Crystal record: Cd2NF (R-3m)

The starting structure is that of MgO (Fm-3m), with O replaced by equal parts of N and F and Mg replaced by Cd in one ordered arrangement.

How was it computed?
GPAW relaxed the cell in PBEsol, with GPAW's PBE PAW data sets, plane waves to 850 eV, Gaussian smearing of 0.1 eV. A copy was also relaxed with the machine-learned potential PET-MAD-S 1.6.

Computing times, on virtual CPUs of a shared server
Method | k-points | One run
PBEsol (GPAW) | 13×13×13 | 7.4 min on 2 CPUs
PET-MAD-S 1.6 | n/a | under 1 s on 1 CPU
One run is the wall time to compute the 4-atom cell from scratch, at fixed geometry with those k-points, plus any analysis of its bands, orbitals and charges, which differs between methods.

The density of states is a broadened average over interpolated bands, and can be 20% or more from the value at the Fermi level itself. The Fermi velocity is from interpolated bands, which at times puts it 10 to 20% too low.

What does the calculation predict?
Property | PBEsol | PET-MAD-S 1.6
Formation energy (eV/atom) | −0.437 | −0.632
Volume per atom (Å³) | 14.12 | 14.37
Bulk modulus (GPa) | n/a | 98
Density of states at E_F (states/eV per atom) | 0.16 | n/a
Shear modulus (GPa) | n/a | 27
Debye temperature from elasticity (K) | n/a | 261
Highest phonon at Γ (cm⁻¹) | n/a | 418
Mean Fermi velocity (10⁵ m/s) | 2.3 | n/a

It has no band gap in PBEsol.

What has been measured?
The measured optical gap is 2.48 eV at 298 K (quoted by Dudarev, 2023; on samples of about this composition whose sites are disordered; an optical onset is not the band gap), while PBEsol gives 0.00 eV.

What is known of its stability?
At 0 K, local-orbital AM05 in the program SIESTA finds no imaginary vibration at the zone centre.

Where are the atoms?
The crystal is trigonal, R-3m (No. 166, hexagonal axes), with a = 3.440 Å, c = 16.534 Å. Its sites are N 3b (0, 0, 1/2); F 3a (0, 0, 0); Cd 6c (0, 0, 0.2372).